Relaxed structures: Pd2AsTe

Films of Pd2AsTe with (010) faces were cut to different thicknesses. Each has the bulk's composition, and bare surfaces. Indices refer to the conventional cell of the ordered crystal (P21/c). The in-plane lattice was held at the bulk's, and all atoms relaxed.

The (010) surface of Pd2AsTe (P21/c), 6.4 Å film, relaxed in r2SCAN:
16
Lattice="5.883 0.0037 0 -1.0348 8.19 0 0 0 18.4511" pbc="T T F"
Te 1.389 2.736 6.458
As 0.871 7.097 6.754
Pd 3.081 0.924 7.495
Pd 0.245 0.59 7.862
Pd 2.092 5.026 7.9
Pd 5.124 5.795 7.935
Te 4.124 3.27 8.255
As 3.202 7.217 8.53
As 1.646 0.976 9.922
Te 0.724 4.923 10.196
Pd -0.276 2.398 10.516
Pd 2.756 3.168 10.551
Pd 4.604 7.604 10.589
Pd 1.767 7.27 10.956
As 3.977 1.097 11.697
Te 3.459 5.457 11.993

The (010) surface of Pd2AsTe (P21/c), 6.4 Å film, relaxed in PBEsol:
16
Lattice="5.7861 0.0001 0 -1.0228 8.1485 0 0 0 18.4511" pbc="T T F"
Te 1.278 2.747 6.52
As 0.801 7.074 6.782
Pd 2.98 0.946 7.511
Pd 0.16 0.625 7.91
Pd 2.033 4.98 7.954
Pd 5.012 5.79 8.023
Te 4.113 3.243 8.207
As 3.063 7.18 8.573
As 1.7 0.969 9.878
Te 0.65 4.906 10.244
Pd -0.249 2.358 10.428
Pd 2.731 3.169 10.497
Pd 4.603 7.524 10.541
Pd 1.784 7.203 10.94
As 3.962 1.075 11.67
Te 3.485 5.401 11.931

The (010) surface of Pd2AsTe (P21/c), 12.9 Å film, relaxed in r2SCAN:
32
Lattice="5.883 0.0037 0 -1.0348 8.19 0 0 0 24.8944" pbc="T T F"
Te 1.432 2.408 6.305
As 0.926 6.817 6.633
Pd 3.093 0.653 7.449
Pd 2.147 4.743 7.607
Pd 0.24 0.252 7.746
Pd 5.097 5.533 7.752
Te 4.163 2.931 8.326
As 3.187 6.925 8.487
As 1.662 0.787 9.711
Te 0.772 4.848 9.833
Pd -0.161 2.353 10.585
Pd 2.758 2.941 10.649
Pd 1.985 7.097 10.813
Pd -0.958 7.591 11.063
As 4.127 0.944 11.846
Te 3.689 5.253 11.943
Te 1.159 2.94 12.952
As 0.721 7.25 13.048
Pd 5.806 0.602 13.831
Pd 2.863 1.096 14.081
Pd 2.091 5.252 14.245
Pd 5.009 5.84 14.309
Te 4.076 3.346 15.062
As 3.187 7.407 15.184
As 1.661 1.268 16.407
Te 0.685 5.263 16.569
Pd -0.249 2.661 17.142
Pd 4.609 7.941 17.149
Pd 2.701 3.451 17.288
Pd 1.755 7.541 17.445
As 3.922 1.377 18.262
Te 3.416 5.786 18.59

The (010) surface of Pd2AsTe (P21/c), 12.9 Å film, relaxed in PBEsol:
32
Lattice="5.7861 0.0001 0 -1.0228 8.1485 0 0 0 24.8944" pbc="T T F"
Te 1.394 2.605 6.431
As 0.864 7.007 6.707
Pd 3.08 0.848 7.467
Pd 2.144 4.95 7.666
Pd 5.061 5.716 7.946
Pd 0.223 0.575 7.967
Te 4.184 3.095 8.357
As 3.147 7.097 8.596
As 1.864 0.863 9.77
Te 0.864 4.855 9.937
Pd -0.053 2.348 10.518
Pd -0.926 7.455 10.646
Pd 2.87 2.943 10.747
Pd 2.004 7.101 10.948
As 4.312 0.906 11.923
Te 3.683 5.259 11.971
Te 1.081 2.89 12.923
As 0.452 7.242 12.971
Pd 2.76 1.047 13.946
Pd 1.894 5.206 14.147
Pd 5.689 0.693 14.248
Pd 4.816 5.8 14.376
Te 3.899 3.293 14.957
As 2.899 7.285 15.125
As 1.617 1.051 16.298
Te 0.579 5.054 16.537
Pd -0.297 2.432 16.948
Pd 4.541 7.574 16.927
Pd 2.62 3.198 17.228
Pd 1.684 7.3 17.428
As 3.9 1.141 18.188
Te 3.369 5.544 18.464

The (010) surface of Pd2AsTe (P21/c), 16.1 Å film, relaxed in r2SCAN:
40
Lattice="5.883 0.0037 0 -1.0348 8.19 0 0 0 28.116" pbc="T T F"
Te 1.516 2.594 6.302
As 1.027 6.945 6.54
Pd 3.13 0.783 7.469
Pd 0.341 0.345 7.596
Pd 2.241 4.924 7.643
Pd -0.7 5.65 7.616
Te 4.203 3.099 8.277
As 3.343 7.096 8.399
As 1.602 0.946 9.693
Te 0.775 5.031 9.802
Pd -0.217 2.569 10.56
Pd 2.713 3.143 10.588
Pd 4.549 7.711 10.614
Pd 1.657 7.328 11.132
As 4.01 1.181 11.821
Te 3.546 5.489 11.885
Te 1.107 3.156 12.867
As -0.096 7.535 12.947
Pd 1.638 5.778 13.773
Pd 2.496 1.141 14.051
Pd 5.438 1.143 14.065
Pd 4.579 5.78 14.343
Te 4.049 3.158 15.249
As 2.846 7.537 15.169
Te 0.604 5.487 16.231
As 1.068 1.179 16.295
Pd 4.598 7.33 16.984
Pd -0.228 3.141 17.528
Pd 1.608 7.709 17.502
Pd 2.724 2.571 17.556
Te 3.716 5.032 18.314
As 4.543 0.948 18.423
As 0.401 7.094 19.717
Te 1.262 3.097 19.839
Pd 3.283 0.347 20.52
Pd 5.182 4.926 20.473
Pd 2.241 5.652 20.5
Pd 0.188 0.781 20.647
As 3.969 6.947 21.576
Te 4.457 2.596 21.814

The (010) surface of Pd2AsTe (P21/c), 16.1 Å film, relaxed in PBEsol:
40
Lattice="5.7861 0.0001 0 -1.0228 8.1485 0 0 0 28.116" pbc="T T F"
Te 1.335 2.649 6.41
As 0.798 7.052 6.691
Pd 2.979 0.894 7.514
Pd 2.061 4.992 7.662
Pd 0.136 0.571 7.898
Pd 4.959 5.794 7.912
Te 4.139 3.163 8.293
As 3.036 7.142 8.606
As 1.71 0.923 9.772
Te 0.772 4.935 9.911
Pd -0.155 2.456 10.535
Pd 2.764 3.069 10.638
Pd 4.605 7.576 10.597
Pd 1.765 7.189 11.133
As 4.057 1.089 11.869
Te 3.619 5.349 11.899
Te 1.146 3.059 12.872
As -0.007 7.401 12.947
Pd 1.699 5.646 13.754
Pd 2.555 1.048 14.016
Pd 5.448 1.048 14.1
Pd 4.592 5.646 14.362
Te 4.039 3.059 15.244
As 2.886 7.401 15.169
As 1.164 1.089 16.247
Te 0.726 5.349 16.217
Pd 4.658 7.189 16.983
Pd -0.129 3.069 17.478
Pd 1.712 7.576 17.519
Pd 2.738 2.456 17.581
Te 3.665 4.935 18.205
As 4.603 0.923 18.344
As 0.143 7.142 19.51
Te 1.245 3.163 19.823
Pd 3.029 0.571 20.218
Pd 2.066 5.794 20.204
Pd 4.954 4.992 20.454
Pd 0.086 0.894 20.602
As 3.691 7.052 21.425
Te 4.229 2.649 21.706
